Relaxed structures: LaNiRuAl2

In LaNiRuAl2, a fraction x of the Ru atoms was replaced by Fe. Every composition used one cell of 20 atoms with 4 of these sites, and the atoms and the lattice relaxed.

LaNiRuAl2 (P4/nmm), relaxed in PBEsol (VASP):
{"group": "P4/nmm", "origin": 2, "cell": {"a": 4.366, "c": 9.4}, "sites": [["Al", "2b", 0.25, 0.75, 0.5], ["Al", "2c", 0.25, 0.25, 0.1262], ["La", "2c", 0.25, 0.25, 0.7718], ["Ni", "2c", 0.25, 0.25, 0.3849], ["Ru", "2a", 0.25, 0.75, 0]]}

La2Ni2FeRuAl4 (P-4m2), spin-polarized, relaxed in PBEsol (VASP):
{"group": "P-4m2", "cell": {"a": 4.236, "c": 9.798}, "sites": [["Al", "1c", 0.5, 0.5, 0.5], ["Al", "1d", 0, 0, 0.5], ["Al", "2g", 0, 0.5, 0.8739], ["Fe", "1a", 0, 0, 0], ["La", "2g", 0, 0.5, 0.2374], ["Ni", "2g", 0, 0.5, 0.6248], ["Ru", "1b", 0.5, 0.5, 0]]}

LaNiFeAl2 (P4/nmm), spin-polarized, relaxed in PBEsol (VASP):
{"group": "P4/nmm", "origin": 2, "cell": {"a": 4.213, "c": 9.667}, "sites": [["Al", "2b", 0.25, 0.75, 0.5], ["Al", "2c", 0.25, 0.25, 0.1175], ["Fe", "2a", 0.25, 0.75, 0], ["La", "2c", 0.25, 0.25, 0.7686], ["Ni", "2c", 0.25, 0.25, 0.372]]}
